Relaxed structures: GeSe

In GeSe, one Ge atom in 16 was replaced by Si, Cd or Te. All runs used one cell of 32 atoms, in which the atoms and the lattice relaxed.

Si substituting for Ge in GeSe (Pnma), 1 in 16, relaxed in r2SCAN+rVV10:
32
Lattice="0.0044 0 -9.1435 0.0022 -7.5631 -4.5717 -10.967 0 0.0055" pbc="T T T"
Ge -4.116 -6.618 -11.957
Se -9.315 -4.783 -11.539
Se -1.632 -6.618 -11.368
Ge -6.823 -4.74 -10.888
Ge -1.368 -4.727 -9.671
Ge -1.337 -0.934 -9.656
Se -7.122 -6.618 -9.184
Se -7.121 -2.843 -9.207
Se -3.852 -4.727 -9.072
Se -3.847 -0.942 -9.08
Ge -9.62 -6.618 -8.599
Ge -9.608 -2.829 -8.63
Ge -4.102 -6.618 -7.367
Ge -4.106 -2.829 -7.379
Se -9.317 -0.89 -6.967
Se -9.354 -4.707 -6.912
Se -1.613 -6.618 -6.79
Se -1.621 -2.835 -6.793
Ge -6.869 -4.722 -6.331
Ge -6.825 -0.933 -6.316
Ge -1.339 -4.738 -5.085
Ge -1.37 -0.945 -5.099
Se -7.158 -6.618 -4.623
Se -7.123 -2.83 -4.635
Se -3.849 -4.73 -4.509
Se -3.854 -0.945 -4.5
Ge -9.61 -2.844 -4.059
Si -9.537 -6.618 -4.015
Ge -4.108 -2.844 -2.807
Se -9.356 -0.965 -2.34
Se -1.624 -2.837 -2.221
Ge -6.871 -0.95 -1.759

Si substituting for Ge in GeSe (Pnma), 1 in 16, relaxed in rVV10:
32
Lattice="0.004 0 -9.0868 0.002 -7.839 -4.5434 -11.2346 0 0.0049" pbc="T T T"
Si -9.745 -6.859 -13.045
Ge -4.205 -6.859 -11.909
Se -1.648 -6.859 -11.378
Se -9.568 -4.966 -11.391
Ge -7.001 -4.911 -10.788
Ge -1.416 -4.9 -9.641
Ge -1.392 -0.967 -9.626
Se -3.976 -4.898 -9.094
Se -7.264 -2.946 -9.069
Se -3.975 -0.976 -9.103
Se -7.261 -6.859 -9.044
Ge -9.824 -2.927 -8.551
Ge -9.835 -6.859 -8.519
Ge -4.189 -6.859 -7.351
Ge -4.189 -2.932 -7.36
Se -1.627 -6.859 -6.83
Se -9.613 -4.875 -6.795
Se -1.63 -2.939 -6.83
Se -9.57 -0.913 -6.848
Ge -7.055 -4.895 -6.264
Ge -7.003 -0.968 -6.244
Ge -1.394 -4.913 -5.083
Ge -1.418 -0.979 -5.097
Se -3.977 -4.903 -4.56
Se -3.978 -0.982 -4.551
Se -7.311 -6.859 -4.514
Se -7.266 -2.934 -4.526
Ge -9.826 -2.953 -4.007
Ge -4.191 -2.947 -2.816
Se -1.632 -2.94 -2.287
Se -9.615 -1.004 -2.251
Ge -7.057 -0.984 -1.721

Cd substituting for Ge in GeSe (Pnma), 1 in 16, relaxed in r2SCAN+rVV10:
32
Lattice="0.0406 0 -9.0573 0.0203 -7.627 -4.5287 -11.0475 0 0.051" pbc="T T T"
Ge -4.083 -6.674 -11.827
Se -1.586 -6.674 -11.258
Se -9.454 -4.663 -11.288
Ge -6.958 -4.74 -10.786
Ge -1.341 -4.765 -9.565
Ge -1.347 -0.938 -9.579
Se -7.151 -6.674 -9.098
Se -7.138 -2.86 -9.054
Se -3.848 -4.764 -9.027
Se -3.811 -0.959 -8.991
Ge -9.618 -6.674 -8.481
Ge -9.647 -2.906 -8.448
Ge -4.138 -6.674 -7.35
Ge -4.11 -2.878 -7.311
Se -1.65 -6.674 -6.756
Se -9.474 -1.057 -6.759
Se -9.337 -4.832 -6.744
Se -1.612 -2.882 -6.724
Ge -6.82 -4.74 -6.257
Ge -6.979 -0.98 -6.257
Ge -1.368 -4.782 -5.05
Ge -1.362 -0.955 -5.036
Se -6.948 -6.674 -4.632
Se -3.831 -4.762 -4.462
Se -7.158 -2.86 -4.526
Se -3.869 -0.957 -4.498
Cd -9.516 -6.674 -3.958
Ge -9.667 -2.814 -3.919
Ge -4.13 -2.842 -2.782
Se -1.633 -2.839 -2.195
Se -9.357 -0.888 -2.215
Ge -6.841 -0.98 -1.728

Cd substituting for Ge in GeSe (Pnma), 1 in 16, relaxed in rVV10:
32
Lattice="0.0016 0 -8.9038 0.0008 -7.9377 -4.4519 -11.402 0 0.0009" pbc="T T T"
Cd -9.732 -6.945 -12.73
Ge -4.208 -6.945 -11.719
Se -1.61 -6.945 -11.264
Se -9.838 -4.864 -11.012
Ge -7.253 -4.937 -10.569
Ge -1.474 -4.966 -9.507
Se -4.058 -4.971 -9.023
Se -4.043 -1.005 -9.001
Se -7.392 -6.945 -8.84
Se -7.376 -2.983 -8.805
Ge -9.949 -6.945 -8.297
Ge -9.967 -3.032 -8.266
Ge -4.235 -6.945 -7.279
Ge -4.238 -2.995 -7.274
Se -1.668 -6.945 -6.755
Se -1.662 -2.984 -6.776
Se -9.839 -1.089 -6.56
Se -9.724 -5.047 -6.495
Ge -7.117 -4.939 -6.129
Ge -7.253 -1.016 -6.117
Ge -1.474 -0.988 -5.055
Ge -1.491 -4.947 -5.022
Se -4.058 -0.982 -4.571
Se -7.111 -6.945 -4.456
Se -4.043 -4.948 -4.549
Se -7.377 -2.97 -4.353
Ge -9.968 -2.921 -3.814
Ge -4.239 -2.958 -2.822
Se -1.662 -2.969 -2.324
Se -9.725 -0.906 -2.044
Ge -7.118 -1.014 -1.677
Ge -1.492 -1.006 -0.57

Te substituting for Ge in GeSe (Pnma), 1 in 16, relaxed in r2SCAN+rVV10:
32
Lattice="-0.0337 -0.1539 -9.2925 -0.0571 -7.6936 -4.783 -11.0142 -0.0617 -0.0505" pbc="T T T"
Ge -4.176 -6.895 -12.27
Se -1.687 -6.855 -11.676
Se -9.512 -4.72 -11.224
Ge -7.002 -4.902 -11.057
Ge -1.461 -4.958 -9.954
Ge -1.447 -1.176 -9.893
Se -7.138 -6.85 -9.402
Se -7.087 -2.977 -9.362
Se -3.934 -4.901 -9.32
Se -3.923 -1.083 -9.219
Ge -9.634 -3.091 -9.115
Ge -9.643 -6.866 -9.014
Ge -4.195 -6.837 -7.676
Ge -4.167 -3.016 -7.569
Se -9.476 -4.949 -7.291
Se -1.721 -6.794 -7.059
Se -1.679 -2.972 -6.964
Se -9.361 -1.092 -6.966
Ge -7.03 -4.832 -6.703
Ge -6.901 -1.044 -6.386
Ge -1.474 -4.902 -5.323
Ge -1.405 -1.1 -5.227
Se -7.175 -6.867 -5.069
Se -7.27 -3.064 -4.851
Se -3.945 -4.85 -4.689
Se -3.895 -1.027 -4.639
Te -9.647 -6.903 -4.353
Ge -9.732 -3.073 -3.995
Ge -4.204 -2.945 -2.984
Se -9.353 -1.068 -2.527
Se -1.725 -2.897 -2.34
Ge -6.869 -1.105 -1.977

Te substituting for Ge in GeSe (Pnma), 1 in 16, relaxed in rVV10:
32
Lattice="-0.088 -0.1599 -9.202 -0.1474 -7.9927 -4.7365 -11.2662 -0.1529 -0.112" pbc="T T T"
Te -10.17 -7.388 -13.434
Ge -4.39 -7.204 -12.244
Se -1.818 -7.186 -11.694
Se -9.819 -4.913 -11.101
Ge -7.239 -5.125 -10.955
Ge -1.601 -5.208 -9.942
Se -4.154 -5.129 -9.358
Se -7.363 -7.157 -9.293
Se -4.112 -1.156 -9.272
Se -7.289 -3.156 -9.192
Ge -9.938 -7.167 -8.921
Ge -9.903 -3.243 -8.942
Ge -4.362 -7.134 -7.666
Ge -4.312 -3.165 -7.579
Se -1.799 -7.104 -7.128
Se -9.789 -5.196 -7.116
Se -1.738 -3.146 -7.043
Se -9.656 -1.184 -6.787
Ge -7.276 -5.115 -6.591
Ge -7.095 -1.137 -6.357
Ge -1.593 -5.143 -5.354
Ge -1.494 -1.222 -5.249
Se -7.5 -7.189 -4.881
Se -4.149 -5.08 -4.781
Se -7.411 -3.213 -4.758
Se -4.055 -1.104 -4.719
Ge -9.954 -3.192 -3.99
Ge -4.336 -3.101 -3.034
Se -1.773 -3.072 -2.466
Se -9.608 -1.151 -2.454
Ge -7.06 -1.164 -1.897
Ge -1.458 -1.113 -0.688
